Relaxed structures: ScNbPd6

In ScNbPd6, a fraction x of the Nb atoms was replaced by Ta. Every composition used one cell of 16 atoms with 2 of these sites, and the atoms and the lattice relaxed.

ScNbPd6 (P4/mmm), relaxed in r2SCAN (VASP):
{"group": "P4/mmm", "cell": {"a": 3.95, "c": 7.948}, "sites": [["Nb", "1b", 0, 0, 0.5], ["Pd", "1c", 0.5, 0.5, 0], ["Pd", "1d", 0.5, 0.5, 0.5], ["Pd", "4i", 0, 0.5, 0.257], ["Sc", "1a", 0, 0, 0]]}

ScNbPd6 (P4/mmm), relaxed in PBEsol (VASP):
{"group": "P4/mmm", "cell": {"a": 3.918, "c": 7.876}, "sites": [["Nb", "1b", 0, 0, 0.5], ["Pd", "1c", 0.5, 0.5, 0], ["Pd", "1d", 0.5, 0.5, 0.5], ["Pd", "4i", 0, 0.5, 0.2567], ["Sc", "1a", 0, 0, 0]]}

Sc2TaNbPd12 (I4/mmm), relaxed in PBEsol (VASP):
{"group": "I4/mmm", "cell": {"a": 5.542, "c": 15.74}, "sites": [["Nb", "2b", 0, 0, 0.5], ["Pd", "4c", 0, 0.5, 0], ["Pd", "4d", 0, 0.5, 0.25], ["Pd", "16m", 0.2497, 0.2497, 0.1215], ["Sc", "4e", 0, 0, 0.2503], ["Ta", "2a", 0, 0, 0]]}

ScTaPd6 (P4/mmm), relaxed in r2SCAN (VASP):
{"group": "P4/mmm", "cell": {"a": 3.951, "c": 7.932}, "sites": [["Pd", "1c", 0.5, 0.5, 0], ["Pd", "1d", 0.5, 0.5, 0.5], ["Pd", "4i", 0, 0.5, 0.2579], ["Sc", "1a", 0, 0, 0], ["Ta", "1b", 0, 0, 0.5]]}
